Relaxed structures: RuIr

In RuIr, every Ir atom was replaced by Mo or Rh. Each began in the structure of RuIr, and the atoms and the lattice relaxed within its symmetry.

RuIr (P-3m1), relaxed in LDA (Quantum ESPRESSO):
{"group": "P-3m1", "cell": {"a": 2.695, "c": 8.57}, "sites": [["Ir", "2d", "1/3", "2/3", 0.1305], ["Ru", "2d", "1/3", "2/3", 0.6201]]}

RuMo (P-3m1), unstable to distortion according to a learned potential, relaxed in PBEsol (VASP):
{"group": "P-3m1", "cell": {"a": 2.736, "c": 8.9}, "sites": [["Mo", "2d", "1/3", "2/3", 0.1379], ["Ru", "2d", "1/3", "2/3", 0.6221]]}

RuMo (P-3m1), unstable to distortion according to a learned potential, relaxed in LDA (Quantum ESPRESSO):
{"group": "P-3m1", "cell": {"a": 2.717, "c": 8.842}, "sites": [["Mo", "2d", "1/3", "2/3", 0.1379], ["Ru", "2d", "1/3", "2/3", 0.6221]]}

RuRh (P-3m1), relaxed in PBEsol (VASP):
{"group": "P-3m1", "cell": {"a": 2.692, "c": 8.558}, "sites": [["Rh", "2d", "1/3", "2/3", 0.1299], ["Ru", "2d", "1/3", "2/3", 0.6205]]}

RuRh (P-3m1), relaxed in LDA (Quantum ESPRESSO):
{"group": "P-3m1", "cell": {"a": 2.677, "c": 8.507}, "sites": [["Rh", "2d", "1/3", "2/3", 0.1299], ["Ru", "2d", "1/3", "2/3", 0.6204]]}

RuMo (P-3m1), held on the lattice of RuIr, relaxed in PBEsol (VASP):
{"group": "P-3m1", "cell": {"a": 2.711, "c": 8.621}, "sites": [["Mo", "2d", "1/3", "2/3", 0.1364], ["Ru", "2d", "1/3", "2/3", 0.6223]]}

RuMo (P-3m1), held on the lattice of RuIr, relaxed in LDA (Quantum ESPRESSO):
{"group": "P-3m1", "cell": {"a": 2.695, "c": 8.571}, "sites": [["Mo", "2d", "1/3", "2/3", 0.1364], ["Ru", "2d", "1/3", "2/3", 0.6223]]}
